Relaxed structures: TiPd6Ni

One point defect at a time was put into TiPd6Ni: Ni vacancy; Pd vacancy (site 2 of 2). The perfect cell has 32 atoms. Its lattice was held, and the atoms relaxed.

TiPd6Ni (P4/mmm), relaxed in PBEsol:
{"group": "P4/mmm", "cell": {"a": 5.415, "c": 3.83}, "sites": [["Ni", "1c", 0.5, 0.5, 0], ["Pd", "2f", 0, 0.5, 0], ["Pd", "4k", 0.2508, 0.2508, 0.5], ["Ti", "1a", 0, 0, 0]]}

TiPd6Ni (P4/mmm), relaxed in r2SCAN:
{"group": "P4/mmm", "cell": {"a": 5.452, "c": 3.859}, "sites": [["Ni", "1c", 0.5, 0.5, 0], ["Pd", "2f", 0, 0.5, 0], ["Pd", "4k", 0.2505, 0.2505, 0.5], ["Ti", "1a", 0, 0, 0]]}

A neutral Ni vacancy in TiPd6Ni (P4/mmm), 32-atom cell, spin-polarized, relaxed in PBEsol (doubtful):
{"group": "I4/mmm", "cell": {"a": 10.829, "c": 7.661}, "sites": [["Ni", "2b", 0, 0, 0.5], ["Ni", "4c", 0, 0.5, 0], ["Pd", "8i", 0, 0.2535, 0], ["Pd", "8j", 0, 0.2486, 0.5], ["Pd", "16k", 0.1246, 0.3754, 0.25], ["Pd", "16m", 0.1245, 0.1245, 0.247], ["Ti", "8h", 0.2493, 0.2493, 0.5]]}

A neutral Ni vacancy in TiPd6Ni (P4/mmm), 32-atom cell, spin-polarized, relaxed in r2SCAN (doubtful):
{"group": "I4/mmm", "cell": {"a": 10.904, "c": 7.717}, "sites": [["Ni", "2b", 0, 0, 0.5], ["Ni", "4c", 0, 0.5, 0], ["Pd", "8i", 0, 0.2519, 0], ["Pd", "8j", 0, 0.2491, 0.5], ["Pd", "16k", 0.125, 0.375, 0.25], ["Pd", "16m", 0.1249, 0.1249, 0.248], ["Ti", "8h", 0.2493, 0.2493, 0.5]]}

A neutral Pd vacancy (site 2 of 2) in TiPd6Ni (P4/mmm), 32-atom cell, spin-polarized, relaxed in PBEsol (doubtful):
{"group": "Fmm2", "cell": {"a": 7.661, "b": 15.315, "c": 15.315}, "sites": [["Ni", "8b", 0.25, 0.25, 0.2488], ["Ni", "8d", 0.2482, 0, 0.501], ["Pd", "4a", 0, 0, 0.1251], ["Pd", "4a", 0, 0, 0.3733], ["Pd", "4a", 0, 0, 0.8755], ["Pd", "8c", 0, 0.1202, 0.5018], ["Pd", "8c", 0, 0.1224, 0.7483], ["Pd", "8c", 0, 0.124, 0.0009], ["Pd", "8c", 0, 0.1265, 0.2492], ["Pd", "8c", 0, 0.2491, 0.6244], ["Pd", "8c", 0, 0.2499, 0.3757], ["Pd", "16e", 0.2451, 0.1206, 0.6255], ["Pd", "16e", 0.2498, 0.1252, 0.8752], ["Ti", "8b", 0.25, 0.25, 0.0001], ["Ti", "8d", 0.2492, 0, 0.7492]]}

A neutral Pd vacancy (site 2 of 2) in TiPd6Ni (P4/mmm), 32-atom cell, spin-polarized, relaxed in r2SCAN (doubtful):
{"group": "Fmm2", "cell": {"a": 7.717, "b": 15.42, "c": 15.42}, "sites": [["Ni", "8b", 0.25, 0.25, 0.2493], ["Ni", "8d", 0.2468, 0, 0.5015], ["Pd", "4a", 0, 0, 0.1255], ["Pd", "4a", 0, 0, 0.3718], ["Pd", "4a", 0, 0, 0.8755], ["Pd", "8c", 0, 0.1206, 0.7479], ["Pd", "8c", 0, 0.1209, 0.5018], ["Pd", "8c", 0, 0.1248, 0.001], ["Pd", "8c", 0, 0.1268, 0.249], ["Pd", "8c", 0, 0.2489, 0.6238], ["Pd", "8c", 0, 0.25, 0.3763], ["Pd", "16e", 0.245, 0.12, 0.6256], ["Pd", "16e", 0.2499, 0.1251, 0.3752], ["Ti", "8b", 0.25, 0.25, 0.4998], ["Ti", "8d", 0.2474, 0, 0.7492]]}
